Relaxed structures: Ni4GeSi3

In Ni4GeSi3, every Ni atom was replaced by Co, Pd or Pt. Each began in the structure of Ni4GeSi3, and the atoms and the lattice relaxed within its symmetry.

Pt4GeSi3 (Pm), held on the lattice of Ni4GeSi3, relaxed in PBEsol (VASP):
{"group": "Pm", "cell": {"a": 5.137, "b": 3.394, "c": 5.57, "beta": 90.06}, "sites": [["Ge", "1a", 0.1634, 0, 0.5867], ["Pt", "1a", 0.0149, 0, 0.1811], ["Pt", "1a", 0.5189, 0, 0.3121], ["Pt", "1b", 0.4898, 0.5, 0.6845], ["Pt", "1b", 0.9799, 0.5, 0.8234], ["Si", "1a", 0.6636, 0, 0.9149], ["Si", "1b", 0.3353, 0.5, 0.0838], ["Si", "1b", 0.8341, 0.5, 0.4135]]}
